Relaxed structures: ZnTiSiO5

In ZnTiSiO5, one Si atom in 4 was replaced by Al, Sb or Bi. All runs used one cell of 32 atoms, in which the atoms and the lattice relaxed.

Al substituting for Si in ZnTiSiO5 (Cc), 1 in 4, spin-polarized, relaxed in HSE06:
32
Lattice="-7.1159 0.0171 0.0224 0.3476 -4.0778 6.6112 0.3283 4.0781 6.6125" pbc="T T T"
Ti -4.89 0.024 0.996
O -3.201 0.383 1.566
O -5.737 0.714 2.499
Si -2.199 1.291 2.46
O -1.284 0.282 3.341
Zn -1.614 -1.626 3.425
O -6.746 -1.742 3.492
Ti -6.459 -0.028 4.19
O -2.903 -2.211 4.823
O -4.786 -0.344 4.849
O -6.445 1.887 4.784
Si -0.261 2.818 5.712
Si -3.835 -1.267 5.79
O -0.225 -0.706 5.769
O -3.776 3.399 5.818
Zn 0.328 -2.432 6.583
Zn -3.231 1.696 6.607
O -1.202 1.807 6.606
O -4.766 -2.242 6.702
O -2.938 -0.229 6.672
O -6.479 3.837 6.654
Ti -0.934 -0.015 7.339
O -0.979 -1.875 8.038
O -4.479 2.282 8.039
O -6.56 0.333 8.218
O -1.799 0.765 9.096
Al -5.416 1.287 9.127
Zn -4.81 -1.68 9.908
O -2.755 -1.833 10.037
O -4.372 0.19 9.978
Ti -2.664 -0.076 10.95
O -0.874 -0.322 11.41

Al substituting for Si in ZnTiSiO5 (Cc), 1 in 4, spin-polarized, relaxed in PBEsol:
32
Lattice="-7.1422 0.0068 -0.0133 0.3762 -4.0595 6.6106 0.3685 4.0374 6.5974" pbc="T T T"
Ti -4.933 0.043 0.971
O -3.187 0.351 1.496
Si -2.2 1.234 2.431
O -5.758 0.709 2.456
Zn -1.594 -1.707 3.303
O -1.293 0.213 3.326
O -6.773 -1.792 3.421
Ti -6.546 -0.094 4.251
O -2.882 -2.194 4.769
O -4.801 -0.372 4.772
O -6.447 1.837 4.768
Si -3.811 -1.235 5.736
Si -0.221 2.817 5.723
O -0.243 -0.71 5.767
O -3.745 3.372 5.755
Zn -6.738 -2.325 6.612
O -2.906 -0.193 6.605
Zn -3.153 1.726 6.592
O -6.454 3.851 6.602
O -4.731 -2.211 6.68
O -1.154 1.844 6.674
Ti -0.959 0.049 7.549
O -6.424 0.25 8.043
O -4.45 2.248 7.976
O -0.93 -1.869 8.058
Al -5.37 1.21 9.045
O -1.828 0.712 9.053
Zn -4.765 -1.749 9.934
O -2.734 -1.88 10.021
O -4.389 0.122 9.997
Ti -2.584 -0.068 10.862
O -0.814 -0.356 11.375

Al substituting for Si in ZnTiSiO5 (Cc), 1 in 4, spin-polarized, relaxed in r2SCAN:
32
Lattice="-7.1078 0.0216 0.003 0.3677 -4.0726 6.601 0.3433 4.0792 6.6063" pbc="T T T"
Ti -4.895 0.03 0.976
O -3.191 0.351 1.566
O -5.743 0.744 2.474
Si -2.2 1.272 2.459
Zn -1.602 -1.64 3.345
O -1.283 0.271 3.35
O -6.743 -1.745 3.476
Ti -6.444 -0.02 4.179
O -2.85 -2.201 4.81
O -4.743 -0.348 4.789
O -6.396 1.896 4.783
Si -0.236 2.825 5.712
Si -3.802 -1.256 5.754
O -0.196 -0.686 5.782
O -3.751 3.408 5.799
Zn 0.353 -2.408 6.575
Zn -3.204 1.716 6.595
O -1.183 1.823 6.605
O -6.464 3.862 6.639
O -4.738 -2.224 6.67
O -2.925 -0.211 6.651
Ti -0.953 -0.013 7.359
O -0.969 -1.886 8.02
O -4.481 2.276 7.999
O -6.547 0.324 8.227
O -1.802 0.778 9.065
Al -5.392 1.289 9.11
Zn -4.767 -1.67 9.887
O -2.732 -1.838 10.017
O -4.336 0.201 9.955
Ti -2.601 -0.06 10.915
O -0.812 -0.324 11.369

Sb substituting for Si in ZnTiSiO5 (Cc), 1 in 4, spin-polarized, relaxed in HSE06:
32
Lattice="-7.2051 0.0804 0.0522 0.3604 -4.1589 6.6969 0.2699 4.0373 6.6275" pbc="T T T"
Ti -4.946 0.159 0.944
O -3.226 0.381 1.595
O -5.798 0.589 2.472
Si -2.228 1.284 2.494
Zn -1.823 -1.628 3.3
O -1.311 0.254 3.36
O 0.136 -1.842 3.625
Ti -6.738 -0.041 4.491
O -3.026 -2.228 4.801
O -4.961 -0.408 4.893
O -6.567 1.868 4.877
Si -0.269 2.804 5.747
Si -3.905 -1.255 5.803
O -3.754 3.495 5.8
O -0.267 -0.726 5.935
Zn -3.191 1.742 6.488
O -2.956 -0.197 6.589
O -6.575 3.968 6.611
O -1.182 1.844 6.727
Zn 0.34 -2.405 6.778
O -4.778 -2.208 6.811
Ti -1.083 0.056 7.685
O -4.65 2.268 7.74
O -1.016 -1.889 8.197
O -6.593 0.346 8.3
O -1.992 0.693 9.11
Sb -5.36 1.38 9.338
Zn -4.81 -2.023 10.107
O -4.49 -0.154 10.113
O -2.776 -1.987 10.211
Ti -2.625 -0.15 10.995
O -0.883 -0.485 11.48

Sb substituting for Si in ZnTiSiO5 (Cc), 1 in 4, spin-polarized, relaxed in PBEsol:
32
Lattice="-7.2002 0.0797 0.0333 0.3774 -4.1534 6.7042 0.2874 4.0259 6.6308" pbc="T T T"
Ti -4.953 0.166 0.929
O -3.231 0.357 1.592
O -5.812 0.567 2.484
Si -2.223 1.264 2.488
Zn -1.799 -1.643 3.302
O -1.294 0.231 3.354
Zn -5.144 2.099 3.404
O -3.133 2.148 3.526
O 0.142 -1.873 3.654
Ti -6.714 -0.044 4.456
O -2.995 -2.227 4.804
O -4.938 -0.421 4.852
O -6.53 1.858 4.871
Si -0.244 2.81 5.745
Si -3.882 -1.241 5.796
O -3.729 3.511 5.812
O -0.261 -0.72 5.939
Zn -3.154 1.769 6.487
O -2.935 -0.165 6.578
O -6.554 3.994 6.589
O -1.16 1.856 6.742
Zn -6.834 -2.291 6.811
O -4.758 -2.182 6.828
Ti -1.067 0.056 7.678
O -4.658 2.257 7.686
O -1.006 -1.892 8.191
O -6.57 0.319 8.279
O -1.998 0.696 9.115
Sb -5.319 1.358 9.327
O -4.473 -0.186 10.147
Ti -2.586 -0.151 10.988
O -0.84 -0.496 11.453

Sb substituting for Si in ZnTiSiO5 (Cc), 1 in 4, spin-polarized, relaxed in r2SCAN:
32
Lattice="-7.1759 0.0818 0.0372 0.3736 -4.1679 6.7014 0.2817 4.0302 6.6221" pbc="T T T"
Ti -4.934 0.156 0.928
O -3.206 0.327 1.615
O -5.792 0.587 2.476
Si -2.222 1.269 2.492
Zn -1.815 -1.619 3.28
O -1.301 0.259 3.38
O 0.137 -1.857 3.61
Ti -6.688 -0.042 4.46
O -2.964 -2.228 4.818
O -4.909 -0.431 4.863
O -6.495 1.861 4.883
Si -0.243 2.802 5.74
Si -3.863 -1.257 5.801
O -3.703 3.506 5.806
O -0.258 -0.737 5.932
Zn -3.162 1.75 6.469
O -2.932 -0.182 6.59
O -6.542 3.989 6.587
O -1.158 1.851 6.729
Zn 0.353 -2.396 6.768
O -4.734 -2.201 6.821
Ti -1.067 0.044 7.675
O -4.67 2.248 7.67
O -1.013 -1.913 8.187
O -6.541 0.3 8.292
O -1.995 0.7 9.105
Sb -5.306 1.364 9.316
Zn -4.782 -2.028 10.082
O -2.766 -1.999 10.197
O -4.487 -0.163 10.172
Ti -2.576 -0.153 10.98
O -0.828 -0.52 11.438

Bi substituting for Si in ZnTiSiO5 (Cc), 1 in 4, spin-polarized, relaxed in HSE06:
32
Lattice="-7.1697 0.0446 0.2447 0.1597 -4.0479 6.6617 0.1124 4.1311 6.7195" pbc="T T T"
Ti -4.843 0.177 0.974
O -3.185 0.099 2.144
O -5.878 0.972 2.282
Si -2.374 1.363 2.817
Zn -2.209 -1.479 2.918
O -0.289 -1.487 3.349
O -1.354 0.68 3.846
O -3.03 -2.116 4.661
O -5.168 -0.613 4.799
Ti -7 -0.085 4.874
O -6.439 1.808 5.257
Si -3.943 -1.215 5.699
Si -0.284 2.798 5.805
O -0.35 -0.878 6.12
O -3.569 3.693 6.102
O -3.075 -0.048 6.422
Zn -3.314 1.837 6.541
O -4.548 -2.196 6.827
O -1.211 1.875 6.818
O -6.594 3.99 6.835
Zn 0.127 -2.452 7.257
Ti -1.345 0.077 7.75
O -4.695 2.379 7.902
O -1.5 -1.845 8.276
O -6.854 0.177 8.661
O -2.333 0.737 9.111
Bi -5.71 1.608 9.581
Zn -5.247 -1.761 10.252
O -3.226 -1.757 10.333
O -4.803 0.096 10.615
Ti -2.84 0.065 11.104
O -1.091 -0.448 11.43

Bi substituting for Si in ZnTiSiO5 (Cc), 1 in 4, spin-polarized, relaxed in PBEsol:
32
Lattice="-7.2244 0.085 0.0261 0.3886 -4.166 6.7539 0.292 4.0198 6.6702" pbc="T T T"
Ti -4.957 0.188 0.911
O -3.251 0.345 1.645
O -5.829 0.542 2.477
Si -2.23 1.26 2.516
Zn -1.814 -1.642 3.301
O -1.287 0.232 3.376
Zn -5.142 2.034 3.441
O -3.131 2.12 3.589
O 0.084 -1.884 3.753
Ti -6.775 -0.067 4.503
O -3.023 -2.22 4.805
O -4.981 -0.468 4.848
O -6.538 1.838 4.905
Si -3.901 -1.237 5.814
Si -0.223 2.808 5.767
O -0.276 -0.726 6.008
Zn -3.123 1.791 6.468
O -2.962 -0.145 6.574
O -6.565 4.01 6.598
O -1.147 1.862 6.773
Zn 0.365 -2.376 6.853
O -4.759 -2.174 6.869
O -4.655 2.284 7.597
Ti -1.066 0.061 7.731
O -1.028 -1.906 8.253
O -6.637 0.305 8.329
O -2.053 0.698 9.168
Bi -5.247 1.391 9.411
O -4.453 -0.28 10.312
Ti -2.553 -0.16 11.049
O -0.804 -0.53 11.5
O -3.269 -0.586 12.621

Bi substituting for Si in ZnTiSiO5 (Cc), 1 in 4, spin-polarized, relaxed in r2SCAN:
32
Lattice="-7.1447 0.0479 0.24 0.1638 -4.0434 6.6156 0.1134 4.1463 6.6852" pbc="T T T"
Ti -4.83 0.18 0.971
O -3.192 0.086 2.171
O -5.888 0.991 2.297
Si -2.386 1.368 2.818
Zn -2.22 -1.494 2.856
O -0.321 -1.453 3.277
O -1.351 0.724 3.857
O -2.981 -2.106 4.631
O -5.138 -0.64 4.726
Ti -6.967 -0.068 4.815
O -6.372 1.816 5.25
Si -3.914 -1.207 5.649
Si -0.26 2.807 5.774
O -0.341 -0.885 6.075
O -3.505 3.734 6.105
O -3.062 -0.018 6.356
Zn -3.303 1.859 6.457
O -4.513 -2.171 6.799
O -1.191 1.892 6.793
O -6.569 4.021 6.801
Zn 0.129 -2.434 7.229
Ti -1.338 0.077 7.688
O -4.669 2.382 7.822
O -1.533 -1.849 8.208
O -6.82 0.135 8.631
O -2.349 0.737 9.059
Bi -5.69 1.624 9.527
Zn -5.25 -1.707 10.173
O -3.236 -1.75 10.291
O -4.796 0.119 10.617
Ti -2.803 0.09 11.026
O -1.048 -0.45 11.326
